Computed properties of B5Al2Sb7 (I-4m2)

B5Al2Sb7 was derived from Ga5Al2Sb7 (I-4m2; itself made from GaSb by substitution) by replacing Ga by B.

The geometry is from r2SCAN (VASP, 520 eV cutoff) under symmetry constraints. Single-point runs followed with the hybrid HSE06 (VASP). Values from PBEsol (VASP) and the machine-learned potential PET-OMat-S follow a separate relaxation.

Computing times, on virtual CPUs of a shared Intel Xeon server
Method | k-points | One run
r2SCAN (VASP) | 8×8×8 | 4.5 min on 6 CPUs
PBEsol (VASP) | 8×8×8 | 3.7 min on 2 CPUs
HSE06 (VASP) | 5×5×5 | 45 min on 16 CPUs
PET-OMat-S | n/a | under 1 s on 1 CPU
One run is the wall time to compute the 14-atom cell from scratch, at fixed geometry with those k-points, plus any analysis of its bands, orbitals and charges, which differs between methods.

Spin-orbit coupling is left out of the properties listed below, though the crystal holds Sb. The density of states is a broadened average over interpolated bands, and can be 20% or more from the value at the Fermi level itself.

Tetragonal, I-4m2 (No. 119), with a = 3.875 Å, c = 39.329 Å
Al 4e (0, 0, 0.2933)
B 4e (0, 0, 0.1301), 4e (0, 0, 0.4349), 2a (0, 0, 0)
Sb 4f (0, 1/2, 0.1628), 2d (1/2, 0, 1/4), 4f (1/2, 0, 0.0976), 4f (0, 1/2, 0.0325)

Band gap (eV): r2SCAN gives 0.07, HSE06 gives 0.44, PBEsol gives 0.00
Formation energy (eV/atom): r2SCAN gives 0.279, PBEsol gives 0.349, PET-OMat-S gives 0.342
Volume per atom (Å³): r2SCAN gives 21.09, PBEsol gives 20.80, PET-OMat-S gives 21.38
Bulk modulus (GPa): PET-OMat-S gives 77
Density of states within 0.4 eV of E_F (states/eV per atom): PBEsol gives 0.08

The r2SCAN gap is so narrow that the bands may be crossed or inverted.

At 0 K, PET-OMat-S finds no imaginary vibration in a supercell of 56 atoms. In r2SCAN it is unstable against its elements.